Relaxed structures: InGa2As3

One point defect at a time was put into InGa2As3: Ga vacancy (site 2 of 3); Ga vacancy (site 3 of 3); Ga-on-In antisite. The perfect cell has 24 atoms. Its lattice was held, and the atoms relaxed.

InGa2As3 (Pmm2), relaxed in r2SCAN+D3(BJ):
{"group": "Pmm2", "cell": {"a": 4.082, "b": 12.295, "c": 5.789}, "sites": [["As", "1a", 0, 0, 0.2638], ["As", "1d", 0.5, 0.5, 0.7614], ["As", "2g", 0, 0.3437, 0.2629], ["As", "2h", 0.5, 0.1693, 0.7231], ["Ga", "1b", 0, 0.5, 0.0037], ["Ga", "1c", 0.5, 0, 0.4972], ["Ga", "2h", 0.5, 0.3401, 0.5017], ["In", "2g", 0, 0.1713, 0.9993]]}

A neutral Ga vacancy (site 2 of 3) in InGa2As3 (Pmm2), 24-atom cell, relaxed in r2SCAN:
{"group": "Amm2", "cell": {"a": 12.346, "b": 8.2, "c": 11.653}, "sites": [["As", "2a", 0, 0, 0.3687], ["As", "2a", 0, 0, 0.8747], ["As", "4c", 0.3468, 0, 0.3661], ["As", "4c", 0.3796, 0, 0.8751], ["As", "4e", 0.5, 0.2396, 0.1084], ["As", "8f", 0.1736, 0.2463, 0.6411], ["Ga", "2b", 0.5, 0, 0.5018], ["Ga", "4d", 0, 0.2488, 0.7515], ["Ga", "8f", 0.3496, 0.2467, 0.7477], ["In", "4c", 0.1746, 0, 0.4977], ["In", "4c", 0.187, 0, 0.0019]]}

A neutral Ga vacancy (site 2 of 3) in InGa2As3 (Pmm2), 24-atom cell, relaxed in PBEsol:
{"group": "Amm2", "cell": {"a": 12.339, "b": 8.19, "c": 11.614}, "sites": [["As", "2a", 0, 0, 0.3686], ["As", "2a", 0, 0, 0.876], ["As", "4c", 0.348, 0, 0.3657], ["As", "4c", 0.3842, 0, 0.878], ["As", "4e", 0.5, 0.2339, 0.1042], ["As", "8f", 0.1748, 0.2453, 0.6417], ["Ga", "2b", 0.5, 0, 0.5045], ["Ga", "4d", 0, 0.248, 0.7508], ["Ga", "8f", 0.352, 0.2457, 0.7477], ["In", "4c", 0.1754, 0, 0.4965], ["In", "4c", 0.1881, 0, 0.0023]]}

A neutral Ga vacancy (site 2 of 3) in InGa2As3 (Pmm2), 24-atom cell, relaxed in r2SCAN+D3(BJ):
{"group": "Amm2", "cell": {"a": 12.295, "b": 8.164, "c": 11.578}, "sites": [["As", "2a", 0, 0, 0.3686], ["As", "2a", 0, 0, 0.8755], ["As", "4c", 0.3473, 0, 0.366], ["As", "4c", 0.3813, 0, 0.876], ["As", "4e", 0.5, 0.2374, 0.1068], ["As", "8f", 0.174, 0.2461, 0.6415], ["Ga", "2b", 0.5, 0, 0.5029], ["Ga", "4d", 0, 0.2484, 0.7513], ["Ga", "8f", 0.3504, 0.2466, 0.7476], ["In", "4c", 0.1749, 0, 0.4973], ["In", "4c", 0.1878, 0, 0.0017]]}

A neutral Ga vacancy (site 3 of 3) in InGa2As3 (Pmm2), 24-atom cell, relaxed in r2SCAN:
{"group": "Amm2", "cell": {"a": 12.346, "b": 8.2, "c": 11.653}, "sites": [["As", "2b", 0.5, 0, 0.3691], ["As", "2b", 0.5, 0, 0.8713], ["As", "4c", 0.1536, 0, 0.9039], ["As", "4c", 0.1686, 0, 0.3843], ["As", "4d", 0, 0.2406, 0.1069], ["As", "8f", 0.3419, 0.2491, 0.6195], ["Ga", "2a", 0, 0, 0.5018], ["Ga", "4c", 0.334, 0, 0.9966], ["Ga", "4c", 0.3385, 0, 0.498], ["Ga", "4e", 0.5, 0.2492, 0.7484], ["In", "8f", 0.1653, 0.2403, 0.7506]]}

A neutral Ga vacancy (site 3 of 3) in InGa2As3 (Pmm2), 24-atom cell, relaxed in PBEsol:
{"group": "Amm2", "cell": {"a": 12.339, "b": 8.19, "c": 11.614}, "sites": [["As", "2b", 0.5, 0, 0.3694], ["As", "2b", 0.5, 0, 0.8724], ["As", "4c", 0.147, 0, 0.9073], ["As", "4c", 0.1676, 0, 0.3841], ["As", "4d", 0, 0.2314, 0.1018], ["As", "8f", 0.341, 0.2489, 0.6201], ["Ga", "2a", 0, 0, 0.5044], ["Ga", "4c", 0.3315, 0, 0.9962], ["Ga", "4c", 0.338, 0, 0.4979], ["Ga", "4e", 0.5, 0.249, 0.7488], ["In", "8f", 0.1632, 0.2392, 0.7501]]}

A neutral Ga vacancy (site 3 of 3) in InGa2As3 (Pmm2), 24-atom cell, relaxed in r2SCAN+D3(BJ):
{"group": "Amm2", "cell": {"a": 12.295, "b": 8.164, "c": 11.578}, "sites": [["As", "2b", 0.5, 0, 0.3692], ["As", "2b", 0.5, 0, 0.8716], ["As", "4c", 0.1514, 0, 0.9053], ["As", "4c", 0.1684, 0, 0.3843], ["As", "4d", 0, 0.2371, 0.1049], ["As", "8f", 0.3417, 0.249, 0.6197], ["Ga", "2a", 0, 0, 0.5026], ["Ga", "4c", 0.3332, 0, 0.9965], ["Ga", "4c", 0.3384, 0, 0.498], ["Ga", "4e", 0.5, 0.2491, 0.7485], ["In", "8f", 0.1645, 0.2399, 0.7504]]}

A neutral Ga-on-In antisite in InGa2As3 (Pmm2), 24-atom cell, relaxed in r2SCAN:
24
Lattice="-4.0998 0 -5.8264 4.0998 0 -5.8264 0 -12.3465 0" pbc="T T T"
Ga 0 -6.166 -11.631
As 0 -8.104 -10.127
As 0 -4.236 -10.118
As 0 -0.003 -10.111
Ga -2.048 -4.156 -8.728
Ga 2.048 -4.156 -8.728
As -2.058 -10.274 -7.453
As 2.058 -10.274 -7.453
As -1.959 -2.089 -7.341
As 1.959 -2.089 -7.341
As -2.059 -6.158 -7.234
As 2.059 -6.158 -7.234
In 0 -10.285 -5.835
Ga 0 -6.125 -5.812
Ga 0 -2.112 -5.829
As 0 -8.103 -4.323
As 0 -4.118 -4.348
As 0 -0.128 -4.335
Ga -2.045 -8.15 -2.911
Ga 2.045 -8.15 -2.911
Ga -2.052 -0.042 -2.925
Ga 2.052 -0.042 -2.925
In 0 -10.237 -0.006
In 0 -2.112 -0.002

A neutral Ga-on-In antisite in InGa2As3 (Pmm2), 24-atom cell, relaxed in PBEsol:
24
Lattice="-4.0952 0 -5.8069 4.0952 0 -5.8069 0 -12.3391 0" pbc="T T T"
Ga 0 -6.162 -11.597
As 0 -8.099 -10.095
As 0 -4.232 -10.086
As 0 -0.004 -10.08
Ga -2.048 -4.154 -8.7
Ga 2.048 -4.154 -8.7
As -2.055 -10.267 -7.429
As 2.055 -10.267 -7.429
As -1.956 -2.088 -7.317
As 1.956 -2.088 -7.317
As -2.056 -6.153 -7.212
As 2.056 -6.153 -7.212
In 0 -10.279 -5.808
Ga 0 -6.121 -5.794
Ga 0 -2.112 -5.806
As 0 -8.099 -4.31
As 0 -4.116 -4.333
As 0 -0.127 -4.32
Ga -2.043 -8.143 -2.9
Ga 2.043 -8.143 -2.9
Ga -2.048 -0.043 -2.911
Ga 2.048 -0.043 -2.911
In 0 -10.23 -0.001
In 0 -2.112 -0.003

A neutral Ga-on-In antisite in InGa2As3 (Pmm2), 24-atom cell, relaxed in r2SCAN+D3(BJ):
24
Lattice="-4.082 0 -5.7888 4.082 0 -5.7888 0 -12.2948 0" pbc="T T T"
Ga 0 -6.141 -11.558
As 0 -8.068 -10.061
As 0 -4.22 -10.052
As 0 -0.004 -10.047
Ga -2.04 -4.139 -8.672
Ga 2.04 -4.139 -8.672
As -2.049 -10.23 -7.407
As 2.049 -10.23 -7.407
As -1.949 -2.08 -7.294
As 1.949 -2.08 -7.294
As -2.05 -6.132 -7.187
As 2.05 -6.132 -7.187
In 0 -10.243 -5.794
Ga 0 -6.099 -5.775
Ga 0 -2.104 -5.791
As 0 -8.067 -4.295
As 0 -4.101 -4.319
As 0 -0.13 -4.306
Ga -2.037 -8.114 -2.892
Ga 2.037 -8.114 -2.892
Ga -2.043 -0.042 -2.905
Ga 2.043 -0.042 -2.905
In 0 -10.193 -0.005
In 0 -2.105 -0.003
